Relaxed structures: Cu

Films of Cu with (111) faces were cut to different thicknesses. Each has the bulk's composition, and bare surfaces. The in-plane lattice was held at the bulk's, and all atoms relaxed.

The (111) surface of Cu (Fm-3m), 4.2 Å film, relaxed in PBE (VASP):
2
Lattice="2.5681 0 0 -1.2841 2.2241 0 0 0 15.0969" pbc="T T F"
Cu 1.284 0.741 6.502
Cu 0 1.483 8.594

The (111) surface of Cu (Fm-3m), 8.4 Å film, relaxed in PBE (VASP):
4
Lattice="2.5681 0 0 -1.2841 2.2241 0 0 0 19.2907" pbc="T T F"
Cu 1.284 0.741 6.537
Cu 0 1.483 8.609
Cu 0 0 10.682
Cu 1.284 0.741 12.754

The (111) surface of Cu (Fm-3m), 16.8 Å film, relaxed in PBE (VASP):
8
Lattice="2.5681 0 0 -1.2841 2.2241 0 0 0 27.6783" pbc="T T F"
Cu 1.284 0.741 6.531
Cu 0 1.483 8.609
Cu 0 0 10.696
Cu 1.284 0.741 12.787
Cu 0 1.483 14.891
Cu 0 0 16.982
Cu 1.284 0.741 19.069
Cu 0 1.483 21.147
